Monoclinic Cr3MoB4 from first principles

Cr3MoB4 was built from CrB (Cmcm) by replacing 25% of the Cr by Mo in an ordered pattern.

We optimised the atoms and lattice with plane-wave r2SCAN in VASP, keeping the symmetry. We then ran RPA@r2SCAN (VASP) on the result. For comparison we relaxed it with PBEsol (VASP) and the machine-learned potential PET-OMat-S.

Computing times, on virtual CPUs of a shared Intel Xeon server
Method | k-points | One run
r2SCAN (VASP) | 9×9×9 | not given
r2SCAN (GPAW) | 9×9×9 | 4.8 min on 6 CPUs
PBEsol (VASP) | 9×9×9 | not given
OFR2 (VASP) | 9×9×9 | not given
RPA@r2SCAN (VASP) | n/a | not given
PET-OMat-S | n/a | under 1 s on 1 CPU
One run is the wall time to compute the 8-atom cell from scratch, at fixed geometry with those k-points, plus any analysis of its bands, orbitals and charges, which differs between methods. The RPA's time for a cell covers about twenty starts of its program, on the primitive cell and several k-meshes, which count as one run.

The properties listed below are for a state with no moment on Cr. The RPA's numerical error is about 5 meV per atom in a crystal with a clear gap and 15 in one without, or at times three times that, so it doesn't resolve smaller differences. Its formation energies count from magnetic elements whose own energies can be 0.1 to 0.2 eV per atom off. The density of states is a broadened average over interpolated bands, and can be 20% or more from the value at the Fermi level itself.

Monoclinic, Cm (No. 8), with a = 5.957 Å, b = 5.908 Å, c = 4.275 Å, β = 110.4°
B 2a (0.101, 0, 0.879), 2a (0.585, 0, 0.862), 4b (0.155, 0.252, 0.122)
Mo 2a (0.950, 0, 0.302)
Cr 2a (0.447, 0, 0.285), 4b (0.303, 0.253, 0.714)

At 0 K, PET-OMat-S finds no imaginary vibration in a supercell of 64 atoms. Its r2SCAN energy of mixing from CrB and MoB in the Cmcm structure is +36 meV/atom. In RPA@r2SCAN (VASP), at the r2SCAN geometry, this crystal's energy of mixing from CrB and MoB in the Cmcm structure is 32.1 meV/atom.

Property | r2SCAN | PBEsol | RPA@r2SCAN | PET-OMat-S
Formation energy (eV/atom) | −0.380 | −0.533 | −0.464 | −0.491
Volume per atom (Å³) | 8.81 | 8.71 | n/a | 8.93
Bulk modulus (GPa) | n/a | n/a | n/a | 271
Density of states within 0.4 eV of E_F (states/eV per atom) | 0.59 | 0.64 | n/a | n/a

It has no band gap in r2SCAN, and the states at the Fermi level are mainly Cr d.